Relaxed structures: Ca2Cu3ZnGa4

One point defect at a time was put into Ca2Cu3ZnGa4: Ga-on-Cu antisite (4-fold site); Ga vacancy (site 1 of 3); Zn-on-Ga antisite (site 1 of 3). The perfect cell has 30 atoms. Its lattice was held, and the atoms relaxed.

A neutral Ga-on-Cu antisite (4-fold site) in Ca2Cu3ZnGa4 (P-4m2), 30-atom cell, relaxed in r2SCAN:
{"group": "C222", "cell": {"a": 5.897, "b": 17.691, "c": 10.184}, "sites": [["Ca", "4k", 0.25, 0.25, 0.2506], ["Ca", "8l", 0.2474, 0.0831, 0.7467], ["Cu", "4g", 0, 0.3341, 0], ["Cu", "4k", 0.25, 0.25, 0.6304], ["Cu", "8l", 0.2499, 0.4159, 0.375], ["Ga", "2a", 0, 0, 0], ["Ga", "2c", 0, 0.5, 0.5], ["Ga", "2d", 0, 0, 0.5], ["Ga", "4h", 0, 0.1683, 0.5], ["Ga", "4h", 0, 0.3318, 0.5], ["Ga", "4k", 0.25, 0.25, 0.8653], ["Ga", "8l", 0.2412, 0.414, 0.1411], ["Zn", "2b", 0, 0.5, 0], ["Zn", "4g", 0, 0.1671, 0]]}

A neutral Ga-on-Cu antisite (4-fold site) in Ca2Cu3ZnGa4 (P-4m2), 30-atom cell, relaxed in PBEsol:
{"group": "C222", "cell": {"a": 5.854, "b": 17.563, "c": 10.145}, "sites": [["Ca", "4k", 0.25, 0.25, 0.2513], ["Ca", "8l", 0.247, 0.083, 0.7468], ["Cu", "4g", 0, 0.3333, 0], ["Cu", "4k", 0.25, 0.25, 0.6304], ["Cu", "8l", 0.25, 0.4161, 0.3739], ["Ga", "2a", 0, 0, 0], ["Ga", "2c", 0, 0.5, 0.5], ["Ga", "2d", 0, 0, 0.5], ["Ga", "4h", 0, 0.1679, 0.5], ["Ga", "4h", 0, 0.3322, 0.5], ["Ga", "4k", 0.25, 0.25, 0.864], ["Ga", "8l", 0.2401, 0.4136, 0.1412], ["Zn", "2b", 0, 0.5, 0], ["Zn", "4g", 0, 0.1675, 0]]}

A neutral Ga vacancy (site 1 of 3) in Ca2Cu3ZnGa4 (P-4m2), 30-atom cell, relaxed in r2SCAN:
{"group": "C222", "cell": {"a": 5.897, "b": 17.691, "c": 10.184}, "sites": [["Ca", "4k", 0.25, 0.25, 0.2376], ["Ca", "8l", 0.2497, 0.4156, 0.7386], ["Cu", "2a", 0, 0, 0], ["Cu", "4g", 0, 0.345, 0], ["Cu", "4k", 0.25, 0.25, 0.647], ["Cu", "8l", 0.2436, 0.415, 0.3868], ["Ga", "2d", 0, 0, 0.5], ["Ga", "4h", 0, 0.1746, 0.5], ["Ga", "4h", 0, 0.3256, 0.5], ["Ga", "4k", 0.25, 0.25, 0.8871], ["Ga", "8l", 0.249, 0.4225, 0.1488], ["Zn", "2b", 0, 0.5, 0], ["Zn", "4g", 0, 0.1524, 0]]}

A neutral Ga vacancy (site 1 of 3) in Ca2Cu3ZnGa4 (P-4m2), 30-atom cell, relaxed in PBEsol:
{"group": "C222", "cell": {"a": 5.854, "b": 17.563, "c": 10.145}, "sites": [["Ca", "4k", 0.25, 0.25, 0.2338], ["Ca", "8l", 0.2402, 0.0882, 0.7447], ["Cu", "2a", 0, 0, 0], ["Cu", "4g", 0, 0.3472, 0], ["Cu", "4k", 0.25, 0.25, 0.6439], ["Cu", "8l", 0.1676, 0.4407, 0.4123], ["Ga", "2d", 0, 0, 0.5], ["Ga", "4h", 0, 0.1665, 0.5], ["Ga", "4h", 0, 0.3237, 0.5], ["Ga", "4k", 0.25, 0.25, 0.887], ["Ga", "8l", 0.2408, 0.4233, 0.1605], ["Zn", "2b", 0, 0.5, 0], ["Zn", "4g", 0, 0.1493, 0]]}

A neutral Zn-on-Ga antisite (site 1 of 3) in Ca2Cu3ZnGa4 (P-4m2), 30-atom cell, relaxed in r2SCAN:
{"group": "C222", "cell": {"a": 5.897, "b": 17.691, "c": 10.184}, "sites": [["Ca", "4k", 0.25, 0.25, 0.244], ["Ca", "8l", 0.2495, 0.0843, 0.7465], ["Cu", "2a", 0, 0, 0], ["Cu", "4g", 0, 0.3388, 0], ["Cu", "4k", 0.25, 0.25, 0.6378], ["Cu", "8l", 0.2475, 0.0857, 0.3763], ["Ga", "2d", 0, 0, 0.5], ["Ga", "4h", 0, 0.1722, 0.5], ["Ga", "4h", 0, 0.3304, 0.5], ["Ga", "4k", 0.25, 0.25, 0.8756], ["Ga", "8l", 0.2495, 0.4192, 0.1401], ["Zn", "2b", 0, 0.5, 0], ["Zn", "2c", 0, 0.5, 0.5], ["Zn", "4g", 0, 0.1604, 0]]}

A neutral Zn-on-Ga antisite (site 1 of 3) in Ca2Cu3ZnGa4 (P-4m2), 30-atom cell, relaxed in PBEsol:
{"group": "C222", "cell": {"a": 5.854, "b": 17.563, "c": 10.145}, "sites": [["Ca", "4k", 0.25, 0.25, 0.2441], ["Ca", "8l", 0.2497, 0.0843, 0.7464], ["Cu", "2a", 0, 0, 0], ["Cu", "4g", 0, 0.339, 0], ["Cu", "4k", 0.25, 0.25, 0.6384], ["Cu", "8l", 0.2476, 0.0857, 0.3755], ["Ga", "2d", 0, 0, 0.5], ["Ga", "4h", 0, 0.1718, 0.5], ["Ga", "4h", 0, 0.3306, 0.5], ["Ga", "4k", 0.25, 0.25, 0.8753], ["Ga", "8l", 0.2496, 0.4194, 0.1407], ["Zn", "2b", 0, 0.5, 0], ["Zn", "2c", 0, 0.5, 0.5], ["Zn", "4g", 0, 0.1602, 0]]}
